Relaxed structures: SrY2O4

In SrY2O4, a fraction x of the Y atoms was replaced by Sc. Every composition used one cell of 28 atoms with 8 of these sites, and the atoms and the lattice relaxed.

SrY2O4 (Pnma), relaxed in r2SCAN:
{"group": "Pnma", "cell": {"a": 10.073, "b": 3.41, "c": 11.919}, "sites": [["O", "4c", 0.0145, 0.75, 0.2161], ["O", "4c", 0.0749, 0.25, 0.4226], ["O", "4c", 0.1258, 0.75, 0.9802], ["O", "4c", 0.2115, 0.75, 0.675], ["Sr", "4c", 0.2474, 0.25, 0.8505], ["Y", "4c", 0.077, 0.25, 0.1106], ["Y", "4c", 0.0771, 0.25, 0.6121]]}

SrY2O4 (Pnma), relaxed in PBEsol:
{"group": "Pnma", "cell": {"a": 9.981, "b": 3.39, "c": 11.838}, "sites": [["O", "4c", 0.0134, 0.75, 0.2161], ["O", "4c", 0.0743, 0.25, 0.422], ["O", "4c", 0.1268, 0.75, 0.9806], ["O", "4c", 0.212, 0.75, 0.6761], ["Sr", "4c", 0.2477, 0.25, 0.8504], ["Y", "4c", 0.0764, 0.25, 0.1109], ["Y", "4c", 0.0784, 0.25, 0.6116]]}

SrY2O4 (Pnma), relaxed in HSE06:
{"group": "Pnma", "cell": {"a": 10.083, "b": 3.4, "c": 11.902}, "sites": [["O", "4c", 0.0157, 0.75, 0.2159], ["O", "4c", 0.0756, 0.25, 0.4233], ["O", "4c", 0.1244, 0.75, 0.9796], ["O", "4c", 0.2105, 0.75, 0.6738], ["Sr", "4c", 0.2464, 0.25, 0.851], ["Y", "4c", 0.0753, 0.25, 0.6126], ["Y", "4c", 0.0777, 0.25, 0.1102]]}

SrY2O4 (Pnma), relaxed in HSE12s:
{"group": "Pnma", "cell": {"a": 10.047, "b": 3.39, "c": 11.865}, "sites": [["O", "4c", 0.0155, 0.75, 0.2158], ["O", "4c", 0.0755, 0.25, 0.4232], ["O", "4c", 0.1245, 0.75, 0.9798], ["O", "4c", 0.2106, 0.75, 0.6739], ["Sr", "4c", 0.2465, 0.25, 0.8509], ["Y", "4c", 0.0754, 0.25, 0.6127], ["Y", "4c", 0.0778, 0.25, 0.1102]]}

Sr2Y3ScO8 (Pmn21), relaxed in PBEsol:
{"group": "Pmn2_1", "cell": {"a": 3.34, "b": 9.815, "c": 11.721}, "sites": [["O", "2a", 0, 0.0259, 0.1742], ["O", "2a", 0, 0.1175, 0.4904], ["O", "2a", 0, 0.2334, 0.7092], ["O", "2a", 0, 0.3209, 0.0766], ["O", "2a", 0, 0.5333, 0.3242], ["O", "2a", 0, 0.6321, 0.0244], ["O", "2a", 0, 0.7479, 0.7851], ["O", "2a", 0, 0.8245, 0.4182], ["Sc", "2a", 0, 0.8254, 0.1124], ["Sr", "2a", 0, 0.4991, 0.6491], ["Sr", "2a", 0, 0.9996, 0.8491], ["Y", "2a", 0, 0.3186, 0.3932], ["Y", "2a", 0, 0.3284, 0.8858], ["Y", "2a", 0, 0.8391, 0.6081]]}

Sr2Y3ScO8 (Pmn21), relaxed in HSE06:
{"group": "Pmn2_1", "cell": {"a": 3.348, "b": 9.918, "c": 11.785}, "sites": [["O", "2a", 0, 0.0276, 0.1714], ["O", "2a", 0, 0.1208, 0.4892], ["O", "2a", 0, 0.2311, 0.7091], ["O", "2a", 0, 0.3227, 0.0755], ["O", "2a", 0, 0.5351, 0.3263], ["O", "2a", 0, 0.6342, 0.0252], ["O", "2a", 0, 0.7461, 0.7858], ["O", "2a", 0, 0.8261, 0.4197], ["Sc", "2a", 0, 0.8269, 0.1114], ["Sr", "2a", 0, 0.4972, 0.6486], ["Sr", "2a", 0, 0.9979, 0.8498], ["Y", "2a", 0, 0.3203, 0.3937], ["Y", "2a", 0, 0.3251, 0.8847], ["Y", "2a", 0, 0.8352, 0.6095]]}

Sr4Y3Sc5O16 (Pm), relaxed in PBEsol:
{"group": "Pm", "cell": {"a": 9.79, "b": 3.256, "c": 11.447, "beta": 90.41}, "sites": [["O", "1a", 0.0137, 0, 0.7823], ["O", "1a", 0.1135, 0, 0.0326], ["O", "1a", 0.2172, 0, 0.3242], ["O", "1a", 0.4294, 0, 0.0713], ["O", "1a", 0.5161, 0, 0.7209], ["O", "1a", 0.614, 0, 0.4685], ["O", "1a", 0.7045, 0, 0.1609], ["O", "1a", 0.9229, 0, 0.4332], ["O", "1b", 0.0765, 0.5, 0.5853], ["O", "1b", 0.3012, 0.5, 0.8398], ["O", "1b", 0.3721, 0.5, 0.5098], ["O", "1b", 0.4791, 0.5, 0.2785], ["O", "1b", 0.576, 0.5, 0.9265], ["O", "1b", 0.7985, 0.5, 0.6644], ["O", "1b", 0.8746, 0.5, 0.9851], ["O", "1b", 0.9661, 0.5, 0.2172], ["Sc", "1a", 0.4225, 0, 0.3839], ["Sc", "1a", 0.4342, 0, 0.8907], ["Sc", "1a", 0.9172, 0, 0.1108], ["Sc", "1a", 0.9311, 0, 0.6151], ["Sc", "1b", 0.5723, 0.5, 0.1079], ["Sr", "1a", 0.258, 0, 0.6523], ["Sr", "1a", 0.7554, 0, 0.8523], ["Sr", "1b", 0.2511, 0.5, 0.1511], ["Sr", "1b", 0.745, 0.5, 0.343], ["Y", "1b", 0.0779, 0.5, 0.392], ["Y", "1b", 0.0798, 0.5, 0.8959], ["Y", "1b", 0.5799, 0.5, 0.6043]]}

Sr4Y3Sc5O16 (Pm), relaxed in HSE06:
{"group": "Pm", "cell": {"a": 9.859, "b": 3.266, "c": 11.5, "beta": 90.38}, "sites": [["O", "1a", 0.0141, 0, 0.783], ["O", "1a", 0.1122, 0, 0.033], ["O", "1a", 0.2163, 0, 0.3254], ["O", "1a", 0.4292, 0, 0.0701], ["O", "1a", 0.5161, 0, 0.7204], ["O", "1a", 0.6127, 0, 0.4683], ["O", "1a", 0.7035, 0, 0.1596], ["O", "1a", 0.923, 0, 0.4343], ["O", "1b", 0.0772, 0.5, 0.5846], ["O", "1b", 0.3017, 0.5, 0.8411], ["O", "1b", 0.3741, 0.5, 0.5099], ["O", "1b", 0.4781, 0.5, 0.2782], ["O", "1b", 0.5762, 0.5, 0.927], ["O", "1b", 0.7994, 0.5, 0.6632], ["O", "1b", 0.8761, 0.5, 0.985], ["O", "1b", 0.9641, 0.5, 0.2175], ["Sc", "1a", 0.4219, 0, 0.3843], ["Sc", "1a", 0.4357, 0, 0.89], ["Sc", "1a", 0.9163, 0, 0.1105], ["Sc", "1a", 0.9329, 0, 0.6157], ["Sc", "1b", 0.5708, 0.5, 0.1081], ["Sr", "1a", 0.2589, 0, 0.6519], ["Sr", "1a", 0.7562, 0, 0.8528], ["Sr", "1b", 0.2513, 0.5, 0.151], ["Sr", "1b", 0.7448, 0.5, 0.3432], ["Y", "1b", 0.076, 0.5, 0.3915], ["Y", "1b", 0.0803, 0.5, 0.8964], ["Y", "1b", 0.5807, 0.5, 0.604]]}

Sr4Y3Sc5O16 (Pm), relaxed in HSE12s:
{"group": "Pm", "cell": {"a": 9.825, "b": 3.255, "c": 11.47, "beta": 90.39}, "sites": [["O", "1a", 0.0139, 0, 0.7831], ["O", "1a", 0.1124, 0, 0.033], ["O", "1a", 0.2168, 0, 0.3254], ["O", "1a", 0.4292, 0, 0.0704], ["O", "1a", 0.516, 0, 0.7203], ["O", "1a", 0.6131, 0, 0.4684], ["O", "1a", 0.7039, 0, 0.1596], ["O", "1a", 0.9229, 0, 0.4345], ["O", "1b", 0.0771, 0.5, 0.5843], ["O", "1b", 0.3016, 0.5, 0.8409], ["O", "1b", 0.3737, 0.5, 0.5097], ["O", "1b", 0.4783, 0.5, 0.2784], ["O", "1b", 0.5763, 0.5, 0.927], ["O", "1b", 0.7992, 0.5, 0.6634], ["O", "1b", 0.8758, 0.5, 0.9852], ["O", "1b", 0.9643, 0.5, 0.2171], ["Sc", "1a", 0.422, 0, 0.3844], ["Sc", "1a", 0.4358, 0, 0.8899], ["Sc", "1a", 0.9161, 0, 0.1103], ["Sc", "1a", 0.9329, 0, 0.616], ["Sc", "1b", 0.5706, 0.5, 0.1086], ["Sr", "1a", 0.2587, 0, 0.6518], ["Sr", "1a", 0.756, 0, 0.8528], ["Sr", "1b", 0.2511, 0.5, 0.1509], ["Sr", "1b", 0.745, 0.5, 0.3433], ["Y", "1b", 0.0759, 0.5, 0.391], ["Y", "1b", 0.0805, 0.5, 0.8965], ["Y", "1b", 0.5808, 0.5, 0.604]]}

Sr4YSc7O16 (Pm), relaxed in PBEsol:
{"group": "Pm", "cell": {"a": 9.696, "b": 3.2, "c": 11.296, "beta": 90.45}, "sites": [["O", "1a", 0.073, 0, 0.4284], ["O", "1a", 0.2927, 0, 0.1581], ["O", "1a", 0.3839, 0, 0.4672], ["O", "1a", 0.4866, 0, 0.7233], ["O", "1a", 0.5748, 0, 0.0753], ["O", "1a", 0.7955, 0, 0.3358], ["O", "1a", 0.8837, 0, 0.0217], ["O", "1a", 0.9733, 0, 0.7847], ["O", "1b", 0.0239, 0.5, 0.2173], ["O", "1b", 0.115, 0.5, 0.9805], ["O", "1b", 0.1974, 0.5, 0.6669], ["O", "1b", 0.4254, 0.5, 0.927], ["O", "1b", 0.526, 0.5, 0.2798], ["O", "1b", 0.6248, 0.5, 0.5147], ["O", "1b", 0.7082, 0.5, 0.8437], ["O", "1b", 0.9233, 0.5, 0.5744], ["Sc", "1a", 0.0643, 0, 0.6124], ["Sc", "1a", 0.0769, 0, 0.1071], ["Sc", "1a", 0.5726, 0, 0.8929], ["Sc", "1a", 0.5826, 0, 0.3883], ["Sc", "1b", 0.4312, 0.5, 0.1094], ["Sc", "1b", 0.9201, 0.5, 0.8945], ["Sc", "1b", 0.9296, 0.5, 0.3908], ["Sr", "1a", 0.2425, 0, 0.8529], ["Sr", "1a", 0.7449, 0, 0.6541], ["Sr", "1b", 0.253, 0.5, 0.3407], ["Sr", "1b", 0.7564, 0.5, 0.1525], ["Y", "1b", 0.4183, 0.5, 0.6056]]}

SrSc2O4 (Pnma), relaxed in r2SCAN:
{"group": "Pnma", "cell": {"a": 9.697, "b": 3.186, "c": 11.295}, "sites": [["O", "4c", 0.0219, 0.75, 0.2166], ["O", "4c", 0.0745, 0.25, 0.4263], ["O", "4c", 0.1165, 0.75, 0.9794], ["O", "4c", 0.2075, 0.75, 0.6597], ["Sc", "4c", 0.0697, 0.25, 0.61], ["Sc", "4c", 0.0787, 0.25, 0.1061], ["Sr", "4c", 0.2447, 0.25, 0.8463]]}

SrSc2O4 (Pnma), relaxed in PBEsol:
{"group": "Pnma", "cell": {"a": 9.628, "b": 3.171, "c": 11.228}, "sites": [["O", "4c", 0.0214, 0.75, 0.2167], ["O", "4c", 0.0744, 0.25, 0.4258], ["O", "4c", 0.1173, 0.75, 0.9794], ["O", "4c", 0.2078, 0.75, 0.6605], ["Sc", "4c", 0.0707, 0.25, 0.6097], ["Sc", "4c", 0.0782, 0.25, 0.1064], ["Sr", "4c", 0.2449, 0.25, 0.8464]]}

SrSc2O4 (Pnma), relaxed in HSE12s:
{"group": "Pnma", "cell": {"a": 9.654, "b": 3.17, "c": 11.249}, "sites": [["O", "4c", 0.0219, 0.75, 0.2164], ["O", "4c", 0.0744, 0.25, 0.4265], ["O", "4c", 0.1161, 0.75, 0.9797], ["O", "4c", 0.2072, 0.75, 0.6595], ["Sc", "4c", 0.069, 0.25, 0.6106], ["Sc", "4c", 0.0791, 0.25, 0.1061], ["Sr", "4c", 0.2446, 0.25, 0.8468]]}
